Relaxed structures: AlB2P2As

The outermost plane of As on both faces of a (100) film of AlB2P2As was replaced by N or Sb. The film has 30 atoms in its cell. They relaxed, at the in-plane lattice that an earlier step gave it.

A (100) film of AlB2P2As, about 9 Å thick (on the ordered crystal's own axes), relaxed in PBEsol (our DFT code):
30
Lattice="3.4359 0 0 0 15.2015 0 0 0 19.8719" pbc="T T F"
P 0 1.621 6.183
P 0 5.904 6.431
As 0 11.437 6.363
B 1.718 2.373 6.833
Al 1.718 7.322 6.835
B 1.718 12.397 6.978
Al 0 0.17 8.031
P 1.718 9.246 8.115
As 1.718 3.831 8.244
B 0 5.05 8.248
B 0 10.301 8.199
P 1.718 13.791 8.264
P 0 1.542 9.936
B 1.718 2.607 9.936
P 0 6.102 9.936
Al 1.718 7.697 9.936
As 0 11.479 9.936
B 1.718 12.71 9.936
As 1.718 3.831 11.628
B 0 5.05 11.624
P 1.718 13.791 11.608
B 0 10.301 11.672
Al 0 0.17 11.84
P 1.718 9.246 11.757
B 1.718 12.397 12.894
B 1.718 2.373 13.039
Al 1.718 7.322 13.037
P 0 5.904 13.441
As 0 11.437 13.509
P 0 1.621 13.689

A (100) film of AlB2P2As, about 9 Å thick (on the ordered crystal's own axes), relaxed in LDA (CP2K):
30
Lattice="3.4359 0 0 0 15.2015 0 0 0 19.8719" pbc="T T F"
P 0 1.62 6.264
As 0 11.439 6.416
P 0 5.932 6.477
B 1.718 2.391 6.872
Al 1.718 7.327 6.857
B 1.718 12.4 7.012
Al 0 0.136 8.071
P 1.718 9.235 8.133
B 0 10.283 8.218
As 1.718 3.848 8.264
B 0 5.054 8.268
P 1.718 13.796 8.281
P 0 1.538 9.936
B 1.718 2.599 9.936
P 0 6.11 9.936
Al 1.718 7.684 9.936
As 0 11.468 9.936
B 1.718 12.696 9.936
As 1.718 3.848 11.608
B 0 5.054 11.603
P 1.718 13.796 11.591
P 1.718 9.235 11.738
B 0 10.283 11.653
Al 0 0.136 11.801
B 1.718 12.4 12.86
B 1.718 2.391 12.999
Al 1.718 7.327 13.015
P 0 5.932 13.394
As 0 11.439 13.456
P 0 1.62 13.608

A (100) film of AlB2P2As, about 9 Å thick (on the ordered crystal's own axes), with N for the outermost As, relaxed in PBEsol (our DFT code):
30
Lattice="3.4359 0 0 0 15.2015 0 0 0 20.565" pbc="T T F"
P 0 1.644 6.582
P 0 5.871 6.775
B 1.718 2.408 7.209
Al 1.718 7.307 7.186
N 0 11.563 7.419
B 1.718 12.148 7.522
Al 0 0.102 8.368
P 1.718 9.301 8.355
B 0 10.421 8.383
As 1.718 3.858 8.626
B 0 5.092 8.621
P 1.718 13.736 8.595
P 0 1.492 10.282
B 1.718 2.569 10.282
P 0 6.199 10.282
Al 1.718 7.84 10.282
As 0 11.381 10.282
B 1.718 12.637 10.282
As 1.718 3.858 11.939
B 0 5.092 11.944
P 1.718 13.736 11.97
Al 0 0.102 12.197
P 1.718 9.301 12.21
B 0 10.421 12.182
B 1.718 12.148 13.043
N 0 11.563 13.146
B 1.718 2.408 13.356
Al 1.718 7.307 13.379
P 0 5.871 13.79
P 0 1.644 13.983

A (100) film of AlB2P2As, about 9 Å thick (on the ordered crystal's own axes), with N for the outermost As, relaxed in LDA (CP2K):
30
Lattice="3.4359 0 0 0 15.2015 0 0 0 20.565" pbc="T T F"
P 0 1.642 6.654
P 0 5.903 6.82
B 1.718 2.417 7.248
Al 1.718 7.316 7.204
N 0 11.566 7.466
B 1.718 12.155 7.542
Al 0 0.071 8.398
P 1.718 9.293 8.376
B 0 10.41 8.41
As 1.718 3.87 8.644
B 0 5.094 8.639
P 1.718 13.734 8.608
P 0 1.485 10.282
B 1.718 2.562 10.282
P 0 6.201 10.282
Al 1.718 7.821 10.282
As 0 11.379 10.282
B 1.718 12.626 10.282
As 1.718 3.87 11.921
B 0 5.094 11.926
P 1.718 13.734 11.957
Al 0 0.071 12.167
P 1.718 9.293 12.189
B 0 10.41 12.155
B 1.718 12.155 13.023
N 0 11.566 13.099
B 1.718 2.417 13.317
Al 1.718 7.316 13.361
P 0 5.903 13.745
P 0 1.642 13.911

A (100) film of AlB2P2As, about 9 Å thick (on the ordered crystal's own axes), with Sb for the outermost As, relaxed in PBEsol (our DFT code):
30
Lattice="3.4359 0 0 0 15.2015 0 0 0 20.565" pbc="T T F"
P 0 1.615 6.506
Sb 0 11.394 6.451
P 0 5.908 6.774
B 1.718 2.353 7.174
Al 1.718 7.309 7.19
B 1.718 12.517 7.256
Al 0 0.2 8.372
P 1.718 9.236 8.478
As 1.718 3.822 8.582
B 0 5.035 8.585
B 0 10.271 8.584
P 1.718 13.79 8.619
P 0 1.556 10.282
B 1.718 2.62 10.282
P 0 6.078 10.282
Al 1.718 7.664 10.282
As 0 11.49 10.282
B 1.718 12.71 10.282
P 1.718 13.79 11.946
As 1.718 3.822 11.983
B 0 5.035 11.98
B 0 10.271 11.981
P 1.718 9.236 12.087
Al 0 0.2 12.193
B 1.718 12.517 13.309
B 1.718 2.353 13.391
Al 1.718 7.309 13.375
P 0 5.908 13.791
P 0 1.615 14.059
Sb 0 11.394 14.114

A (100) film of AlB2P2As, about 9 Å thick (on the ordered crystal's own axes), with Sb for the outermost As, relaxed in LDA (CP2K):
30
Lattice="3.4359 0 0 0 15.2015 0 0 0 20.565" pbc="T T F"
Sb 0 11.406 6.497
P 0 1.617 6.586
P 0 5.935 6.822
B 1.718 2.375 7.213
Al 1.718 7.31 7.21
B 1.718 12.523 7.279
Al 0 0.173 8.408
P 1.718 9.22 8.497
As 1.718 3.839 8.601
B 0 5.037 8.608
B 0 10.252 8.599
P 1.718 13.789 8.636
P 0 1.552 10.282
B 1.718 2.61 10.282
P 0 6.088 10.282
Al 1.718 7.647 10.282
As 0 11.476 10.282
B 1.718 12.694 10.282
P 1.718 13.789 11.929
As 1.718 3.839 11.964
B 0 5.037 11.957
B 0 10.252 11.966
P 1.718 9.22 12.068
Al 0 0.173 12.157
B 1.718 12.523 13.286
B 1.718 2.375 13.352
Al 1.718 7.31 13.355
P 0 5.935 13.743
P 0 1.617 13.979
Sb 0 11.406 14.068
